Relaxed structures: Fe3Ga

In Fe3Ga, one Fe atom in 24 (next to 8 Fe) was replaced by Sc or Zr. All runs used one cell of 32 atoms, in which the atoms and the lattice relaxed.

Sc substituting for Fe (next to 8 Fe) in Fe3Ga (Fm-3m), 1 in 24, spin-polarized, relaxed in r2SCAN:
{"group": "Fm-3m", "cell": {"a": 11.687}, "sites": [["Fe", "4b", 0, 0, 0.5], ["Fe", "24d", 0, 0.25, 0.25], ["Fe", "32f", 0.1245, 0.1245, 0.3755], ["Fe", "32f", 0.1305, 0.1305, 0.1305], ["Ga", "8c", 0.25, 0.25, 0.25], ["Ga", "24e", 0, 0, 0.2488], ["Sc", "4a", 0, 0, 0]]}

Sc substituting for Fe (next to 8 Fe) in Fe3Ga (Fm-3m), 1 in 24, spin-polarized, relaxed in PBEsol:
{"group": "Fm-3m", "cell": {"a": 11.39}, "sites": [["Fe", "4b", 0, 0, 0.5], ["Fe", "24d", 0, 0.25, 0.25], ["Fe", "32f", 0.1255, 0.1255, 0.3745], ["Fe", "32f", 0.1291, 0.1291, 0.1291], ["Ga", "8c", 0.25, 0.25, 0.25], ["Ga", "24e", 0, 0, 0.2503], ["Sc", "4a", 0, 0, 0]]}

Zr substituting for Fe (next to 8 Fe) in Fe3Ga (Fm-3m), 1 in 24, spin-polarized, relaxed in r2SCAN:
{"group": "Fm-3m", "cell": {"a": 11.698}, "sites": [["Fe", "4b", 0, 0, 0.5], ["Fe", "24d", 0, 0.25, 0.25], ["Fe", "32f", 0.1247, 0.1247, 0.3753], ["Fe", "32f", 0.1289, 0.1289, 0.1289], ["Ga", "8c", 0.25, 0.25, 0.25], ["Ga", "24e", 0, 0, 0.2492], ["Zr", "4a", 0, 0, 0]]}

Zr substituting for Fe (next to 8 Fe) in Fe3Ga (Fm-3m), 1 in 24, spin-polarized, relaxed in PBEsol:
{"group": "Fm-3m", "cell": {"a": 11.411}, "sites": [["Fe", "4b", 0, 0, 0.5], ["Fe", "24d", 0, 0.25, 0.25], ["Fe", "32f", 0.1258, 0.1258, 0.3742], ["Fe", "32f", 0.1294, 0.1294, 0.1294], ["Ga", "8c", 0.25, 0.25, 0.25], ["Ga", "24e", 0, 0, 0.2517], ["Zr", "4a", 0, 0, 0]]}
